Relaxed structures: Hf3ZrS8

One point defect at a time was put into Hf3ZrS8: S vacancy (site 2 of 4); S vacancy (site 3 of 4); H interstitial. The perfect cell has 36 atoms. Its lattice was held, and the atoms relaxed.

A neutral S vacancy (site 2 of 4) in Hf3ZrS8 (P-3m1), 36-atom cell, spin-polarized, relaxed in rVV10:
{"group": "P31m", "cell": {"a": 6.369, "c": 23.379}, "sites": [["Hf", "3c", 0, 0.6664, 0.75], ["Hf", "3c", 0, 0.6666, 0.2501], ["Hf", "3c", 0, "2/3", 0.5001], ["S", "1a", 0, 0, 0.312], ["S", "1a", 0, 0, 0.5622], ["S", "1a", 0, 0, 0.812], ["S", "2b", "1/3", "2/3", 0.0656], ["S", "2b", "1/3", "2/3", 0.312], ["S", "2b", "1/3", "2/3", 0.5622], ["S", "2b", "1/3", "2/3", 0.8125], ["S", "3c", 0, 0.2999, 0.9386], ["S", "3c", 0, 0.3326, 0.1877], ["S", "3c", 0, 0.3333, 0.438], ["S", "3c", 0, 0.3333, 0.688], ["Zr", "3c", 0, 0.6148, 0.9963]]}

A neutral S vacancy (site 3 of 4) in Hf3ZrS8 (P-3m1), 36-atom cell, relaxed in rVV10:
{"group": "P31m", "cell": {"a": 6.369, "c": 23.379}, "sites": [["Hf", "3c", 0, 0.3333, 0.2504], ["Hf", "3c", 0, 0.3336, 0.7494], ["Hf", "3c", 0, 0.3859, 0.5037], ["S", "1a", 0, 0, 0.1887], ["S", "1a", 0, 0, 0.6873], ["S", "1a", 0, 0, 0.9369], ["S", "2b", "1/3", "2/3", 0.1887], ["S", "2b", "1/3", "2/3", 0.4356], ["S", "2b", "1/3", "2/3", 0.6867], ["S", "2b", "1/3", "2/3", 0.9369], ["S", "3c", 0, 0.6666, 0.8112], ["S", "3c", 0, "2/3", 0.063], ["S", "3c", 0, 0.6674, 0.313], ["S", "3c", 0, 0.7012, 0.5605], ["Zr", "3c", 0, 0.3333, 0.9999]]}

A neutral H interstitial in Hf3ZrS8 (P-3m1), 36-atom cell, spin-polarized, relaxed in rVV10:
37
Lattice="0 6.3694 0 -5.5161 -3.1847 0 0 0 23.3791" pbc="T T T"
Zr -3.681 0.059 0.032
Zr -0.004 0.06 0.032
Zr -1.843 3.244 0.032
S -1.843 -1.001 1.527
S -3.68 2.183 1.527
S -0.004 2.182 1.527
H -0.003 4.305 3.169
S -3.678 -2.065 4.48
S -1.84 1.12 4.48
S -0.001 4.304 4.537
Hf -3.578 0 5.98
Hf -0.001 0.173 5.98
Hf -1.939 3.185 5.98
S -1.794 -1.03 7.406
S -3.724 2.155 7.406
S -0.001 2.234 7.406
S -3.675 -2.067 10.318
S -5.513 1.117 10.322
S -1.836 1.117 10.318
Hf -5.513 -3.129 11.774
Hf -3.675 0.056 11.774
Hf -1.836 3.241 11.774
S -5.513 -1.006 13.22
S -1.836 -1.006 13.22
S -3.674 2.179 13.22
S -3.675 -2.067 16.141
S -5.514 1.118 16.141
S -1.837 1.118 16.141
Hf -5.514 -3.129 17.593
Hf -3.675 0.056 17.593
Hf -1.837 3.241 17.593
S -5.514 -1.005 19.041
S -1.837 -1.005 19.041
S -3.675 2.179 19.041
S -3.681 -2.064 21.946
S -1.842 1.121 21.946
S -0.004 4.306 21.946
